Relaxed structures: Fe2Pt3PdNi2

The amount of Au in Fe2Pt3PdNi2 was varied, by putting it in place of one Pt atom (next to 4 Fe, 4 Ni and 4 Pt) in cells of 32 and 16 atoms. In each cell the atoms and the lattice relaxed.

Au substituting for Pt (next to 4 Fe, 4 Ni and 4 Pt) in Fe2Pt3PdNi2 (Cmmm), 8.33% Au, spin-polarized, relaxed in PBE:
{"group": "Fmmm", "cell": {"a": 7.776, "b": 14.714, "c": 15.427}, "sites": [["Au", "4b", 0, 0, 0.5], ["Fe", "16k", 0.25, 0.125, 0.25], ["Fe", "16o", 0.2433, 0.1264, 0], ["Ni", "16m", 0, 0.1254, 0.3728], ["Ni", "16m", 0, 0.1257, 0.1244], ["Pd", "8h", 0, 0.2469, 0.5], ["Pd", "8i", 0, 0, 0.2501], ["Pt", "4a", 0, 0, 0], ["Pt", "8c", 0, 0.25, 0.25], ["Pt", "16j", 0.25, 0.25, 0.1248], ["Pt", "16n", 0.2484, 0, 0.126]]}

Au substituting for Pt (next to 4 Fe, 4 Ni and 4 Pt) in Fe2Pt3PdNi2 (Cmmm), 16.7% Au, spin-polarized, relaxed in PBE:
{"group": "Immm", "cell": {"a": 7.371, "b": 7.711, "c": 7.801}, "sites": [["Au", "2c", 0, 0, 0.5], ["Fe", "8m", 0.2478, 0.5, 0.2547], ["Ni", "8n", 0.2486, 0.2459, 0], ["Pd", "2b", 0, 0.5, 0.5], ["Pd", "2d", 0, 0.5, 0], ["Pt", "2a", 0, 0, 0], ["Pt", "8l", 0, 0.252, 0.2483]]}
